Computed properties of Mg2HgI4 (R-3m)

This crystal was modelled from Ca2HgI4 (R-3m) by replacing Ca by Mg.

Method
The geometry is from r2SCAN+rVV10 (our DFT code, 500 eV cutoff) under symmetry constraints. Single-point runs followed with the hybrid DD-r2SCANH (our DFT code). Values from rVV10 (our DFT code) follow a separate relaxation.

Computing times, on virtual CPUs of a shared AMD EPYC server
Method | k-points | One run
r2SCAN+rVV10 (our DFT code) | 7×7×7 | 70 s on 1 CPU
r2SCAN+rVV10 (VASP) | 7×7×7 | not given
rVV10 (our DFT code) | 7×7×7 | 54 s on 1 CPU
r2SCAN (VASP) | 7×7×7 | not given
HSE06 (VASP) | 4×4×4 | not given
DD-r2SCANH (our DFT code) | 4×4×4 | 37 s on 4 CPUs
One run is the wall time to compute the 7-atom cell from scratch, at fixed geometry with those k-points, plus any analysis of its bands, orbitals and charges, which differs between methods. One run of DD-r2SCANH (our DFT code) leaves out the run for its permittivity.

A machine-learned potential finds that this structure, once disturbed, distorts and gains at least 7 meV per atom. Spin-orbit coupling is left out of the properties listed below, though the crystal holds Hg and I. The formation energy's elemental references include the I2 molecule. DD-r2SCANH is a dielectric-dependent global hybrid on r2SCAN, whose share of exact exchange is 1/ε∞. By the cell's electronic permittivity in r2SCAN, 1/ε∞ is 23.8%.

Structure
The crystal is trigonal (R-3m). Its primitive cell in POSCAR format:
Mg2HgI4
1.0
-2.0642 3.5753 0
2.0642 3.5753 0
-2.0642 -1.1918 -16.5376
Mg I Hg
2 4 1
Direct
0.4304 0.1392 0.7089
0.5696 0.8608 0.2911
0.1309 0.7383 0.6074
0.8691 0.2617 0.3926
0.2701 0.4597 0.1896
0.7299 0.5403 0.8104
0 0 0

Properties
Property | Method and value
Band gap (eV) | r2SCAN+rVV10 gives 3.26, rVV10 gives 2.79, DD-r2SCANH gives 4.34
Formation energy (eV/atom) | r2SCAN+rVV10 gives −1.230, rVV10 gives −1.171
Volume per atom (Å³) | r2SCAN+rVV10 gives 34.87, rVV10 gives 35.37
Bulk modulus (GPa) | rVV10 gives 17

In r2SCAN+rVV10 the gap is indirect; the valence edge is mainly Hg s; the conduction edge is mainly Hg p and Mg s. VdW-DF2 in the program VASP disagrees on the volume per atom, giving 39.40 Å³. Local-orbital LDA in the program SIESTA disagrees on the volume per atom, giving 32.15 Å³.

Stability
At 0 K, r2SCAN+rVV10 finds no imaginary vibration at the zone centre.